Relaxed structures: TaNbN2

In TaNbN2, every Nb atom was replaced by Ti or V. Each began in the structure of TaNbN2, and the atoms and the lattice relaxed within its symmetry.

TaTiN2 (Imm2), relaxed in r2SCAN:
{"group": "Imm2", "cell": {"a": 2.915, "b": 11.145, "c": 5.053}, "sites": [["N", "2a", 0, 0, 0.6674], ["N", "2b", 0, 0.5, 0.6661], ["N", "4d", 0, 0.2503, 0.6668], ["Ta", "4d", 0, 0.127, 0.9954], ["Ti", "4d", 0, 0.3775, 0.0044]]}

TaTiN2 (Imm2), relaxed in PBE:
{"group": "Imm2", "cell": {"a": 2.928, "b": 11.197, "c": 5.072}, "sites": [["N", "2a", 0, 0, 0.334], ["N", "2b", 0, 0.5, 0.3325], ["N", "4d", 0, 0.2498, 0.3332], ["Ta", "4d", 0, 0.3729, 0.0038], ["Ti", "4d", 0, 0.1224, 0.9964]]}

TaVN2 (Imm2), relaxed in r2SCAN:
{"group": "Imm2", "cell": {"a": 2.86, "b": 11.071, "c": 4.914}, "sites": [["N", "2a", 0, 0, 0.3364], ["N", "2b", 0, 0.5, 0.329], ["N", "4d", 0, 0.2473, 0.3358], ["Ta", "4d", 0, 0.1274, 0.0016], ["V", "4d", 0, 0.3777, 0.9966]]}

TaVN2 (Imm2), held on the lattice of TaNbN2, relaxed in r2SCAN:
{"group": "Imm2", "cell": {"a": 2.945, "b": 11.521, "c": 5.101}, "sites": [["N", "2a", 0, 0, 0.332], ["N", "2b", 0, 0.5, 0.3349], ["N", "4d", 0, 0.2478, 0.335], ["Ta", "4d", 0, 0.1276, 0.0034], ["V", "4d", 0, 0.378, 0.9949]]}

TaVN2 (Imm2), held on the lattice of TaNbN2, relaxed in PBE:
{"group": "Imm2", "cell": {"a": 2.956, "b": 11.561, "c": 5.12}, "sites": [["N", "2a", 0, 0, 0.6674], ["N", "2b", 0, 0.5, 0.6661], ["N", "4d", 0, 0.2477, 0.6648], ["Ta", "4d", 0, 0.1275, 0.997], ["V", "4d", 0, 0.3778, 0.0048]]}
